Crystal record: Ta4NiAl11 (C222)

The starting structure is that of TaAl3 (I4/mmm), with 1/12 of the Al replaced by Ni in one ordered arrangement.

Method
Structure relaxed by LDA in the program VASP. Relaxed separately: the machine-learned potential SevenNet-0.

Computing times, on virtual CPUs of a shared server
Method | k-points | One run
LDA (VASP) | 7×7×3 | 4.6 min on 2 CPUs
SevenNet-0 | n/a | under 1 s on 1 CPU
One run is the wall time to compute the 16-atom cell from scratch, at fixed geometry with those k-points, plus any analysis of its bands, orbitals and charges, which differs between methods.

The density of states is a broadened average over interpolated bands, and can be 20% or more from the value at the Fermi level itself. The properties listed below are for a state with no moment on Ni. The k-mesh alone can make changes of about 3% in the density of states, so its trend here is hardly resolved.

Structure
The crystal is orthorhombic (C222). Its primitive cell in extended XYZ format, in Å:
16
Lattice="-5.0072 0 0 2.1792 -4.5081 0 0 0 10.6565" pbc="T T T"
Al -2.504 0 9.322
Al 0 0 0
Al -1.414 -2.254 0
Al 1.09 -2.254 1.335
Al -1.414 -2.254 2.779
Al 0 0 2.672
Al -2.504 0 4.058
Al 0 0 5.328
Al 1.09 -2.254 6.598
Al -1.414 -2.254 7.878
Al 0 0 7.985
Ni -1.414 -2.254 5.328
Ta 1.09 -2.254 9.314
Ta -2.504 0 1.343
Ta 1.09 -2.254 3.979
Ta -2.504 0 6.678

Properties
Property | LDA | SevenNet-0
Formation energy (eV/atom) | −0.309 | −0.325
Volume per atom (Å³) | 15.03 | 15.67
Density of states within 0.4 eV of E_F (states/eV per atom) | 0.38 | n/a

It has no band gap in LDA, and the states at the Fermi level are mainly Ta d and Ni d. The force field EAM disagrees on the volume per atom, giving 17.53 Å³.

Stability
At 0 K, SevenNet-0 finds it unstable against strain.